Computed properties of Cs2NaIrO6 (Fm-3m)

Cs2NaIrO6 was derived from Cs2KIrO6 (Fm-3m) by replacing K by Na.

Method
VASP relaxed the cell in PBEsol, with PBE PAW potentials (O, Na_pv, Cs_sv, Ir), a 520 eV cutoff, Gaussian smearing of 0.02 eV. That geometry also served for the hybrid HSE06 (Quantum ESPRESSO). A copy was also relaxed with the machine-learned potential MACE-MPA-0.

Computing times, on virtual CPUs of a shared AMD EPYC server
Method | k-points | One run
PBEsol (VASP) | 5×5×5 | not given
r2SCAN (VASP) | 5×5×5 | not given
TASK (VASP) | 5×5×5 | not given
HSE06 (Quantum ESPRESSO) | 3×3×3 | 4.4 min on 16 CPUs
SOGGA11-X (VASP) | 3×3×3 | not given
MACE-MPA-0 | n/a | under 1 s on 1 CPU
One run is the wall time to compute the 10-atom cell from scratch, at fixed geometry with those k-points, plus any analysis of its bands, orbitals and charges, which differs between methods. Semilocal runs correct the energies, forces and stresses of SOGGA11-X (VASP) for a coarse k-mesh, and a single run's time leaves them out.

The HSE06 k-mesh misses a band edge, which was reached by a step of 0.21 eV along the PBEsol bands. Spin-orbit coupling is left out of the properties listed below, though the crystal holds Ir.

Properties
Method | Band gap (eV) | Formation energy (eV/atom) | Volume per atom (Å³) | Bulk modulus (GPa)
PBEsol | 0.46 | −1.099 | 15.93 | 43
HSE06 | 1.44 | n/a | n/a | n/a
MACE-MPA-0 | n/a | −1.174 | 17.40 | 43

In PBEsol the gap is nearly direct; the valence edge is mainly O p; the conduction edge is mainly Ir d and O p. SOGGA11-X typically makes a semiconductor's gap 1.6 eV too wide. The hybrid SOGGA11-X in the program VASP disagrees on the band gap, giving 3.19 eV.

Stability
At 0 K, PBEsol finds no imaginary vibration at the zone centre.

Structure
The crystal is cubic (Fm-3m). Its primitive cell in POSCAR format:
Cs2NaIrO6
1.0
0 4.3022 4.3022
4.3022 0 4.3022
4.3022 4.3022 0
O Na Cs Ir
6 1 2 1
Direct
0.716 0.284 0.284
0.284 0.716 0.716
0.284 0.716 0.284
0.716 0.284 0.716
0.284 0.284 0.716
0.716 0.716 0.284
0 0 0
0.25 0.25 0.25
0.75 0.75 0.75
0.5 0.5 0.5